Relaxed structures: CuBS2

The amount of Si in strained CuBS2 was varied, by putting it in place of one B atom in cells of 32 and 16 atoms. In each cell the atoms and the lattice normal to the strained plane relaxed.

CuBS2 (I-42d), under +0.5% of biaxial strain in the (001) plane (on the ordered crystal's own axes), relaxed in PBEsol (GPAW):
{"group": "I-42d", "cell": {"a": 4.963, "c": 9.004}, "sites": [["B", "4b", 0, 0, 0.5], ["Cu", "4a", 0, 0, 0], ["S", "8d", 0.1973, 0.25, 0.625]]}

Si substituting for B in CuBS2 (I-42d), under +0.5% of biaxial strain in the (001) plane (on the ordered crystal's own axes), 12.5% Si, relaxed in PBEsol (GPAW):
{"group": "I-4", "cell": {"a": 7.018, "c": 18.364}, "sites": [["B", "2b", 0, 0, 0.5], ["B", "2c", 0, 0.5, 0.25], ["B", "2d", 0, 0.5, 0.75], ["B", "8g", 0.2392, 0.2413, 0.3709], ["Cu", "4e", 0, 0, 0.2453], ["Cu", "4f", 0, 0.5, 0.5037], ["Cu", "8g", 0.2451, 0.7474, 0.8737], ["S", "8g", 0.0191, 0.271, 0.3095], ["S", "8g", 0.0251, 0.7784, 0.563], ["S", "8g", 0.0304, 0.7547, 0.0696], ["S", "8g", 0.0316, 0.2792, 0.8126], ["Si", "2a", 0, 0, 0]]}

Si substituting for B in CuBS2 (I-42d), under +0.5% of biaxial strain in the (001) plane (on the ordered crystal's own axes), 25% Si, relaxed in PBEsol (GPAW):
16
Lattice="-2.4813 -2.4813 -4.7283 2.4813 2.4813 -4.7283 4.9626 -4.9626 0" pbc="T T T"
B 2.481 -2.481 -9.444
Cu 0 0 -9.415
S 3.753 -3.406 -8.287
S 1.209 -1.556 -8.287
Cu 2.593 -4.893 -7.038
Cu 2.37 -0.07 -7.038
S 5.968 -3.561 -6.03
S -1.006 -1.402 -6.03
S 1.014 -3.757 -5.887
S 3.949 -1.206 -5.887
Cu 2.481 -2.481 -4.841
Si 0 0 -4.71
S 3.625 -3.756 -3.436
S 1.337 -1.207 -3.436
B 2.43 -4.798 -2.4
B 2.532 -0.164 -2.4
